Tetragonal Na2Au2TeSe from first principles

Na2Au2TeSe was derived from NaCuSe (P4/nmm) by replacing Cu by Ag, then making a 1 + 1 superlattice of Se and Te (001) planes, then replacing Ag by Au.

PBEsol: plane-wave DFT (our DFT code), gave the structure
PBEsol0: hybrid DFT (VASP), at the PBEsol geometry
PET-MAD-S 1.6: machine-learned potential, relaxed for itself
r2SCAN: meta-GGA DFT (our DFT code), relaxed for itself

Computing times, on virtual CPUs of a shared Intel Xeon (Granite Rapids) server
Method | k-points | One run
PBEsol (our DFT code) | 6×6×3 | 38 s on 1 CPU
r2SCAN (our DFT code) | 6×6×3 | 68 s on 1 CPU
PBEsol0 (VASP) | 3×3×2 | not given
PET-MAD-S 1.6 | n/a | under 1 s on 1 CPU
One run is the wall time to compute the 6-atom cell from scratch, at fixed geometry with those k-points, plus any analysis of its bands, orbitals and charges, which differs between methods.

Spin-orbit coupling is left out of the properties listed below, though the crystal holds Te. A review of the runs doubts the band gap from PBEsol0 (VASP), as the k-mesh, or the interpolation on it, may be too coarse.

The crystal is tetragonal (P4mm). Its primitive cell in extended XYZ format, in Å:
6
Lattice="4.3407 0 0 0 4.3407 0 0 0 7.2487" pbc="T T T"
Na 2.17 0 1.336
Na 0 2.17 6.028
Au 0 0 3.577
Au 2.17 2.17 3.577
Te 2.17 0 5.425
Se 0 2.17 1.804

Property | Method and value
Band gap (eV) | PBEsol gives 0.00, PBEsol0 gives 0.69, r2SCAN gives 0.00
Formation energy (eV/atom) | PBEsol gives −0.401, PET-MAD-S 1.6 gives −0.511, r2SCAN gives −0.508
Volume per atom (Å³) | PBEsol gives 22.76, PET-MAD-S 1.6 gives 23.63, r2SCAN gives 23.30
Highest TO phonon at Γ (cm⁻¹) | PBEsol gives 170, PET-MAD-S 1.6 gives 163, r2SCAN gives 168

It has no band gap in PBEsol.

At 0 K, PBEsol finds it unstable, with imaginary vibration at the zone centre (down to 67i cm⁻¹).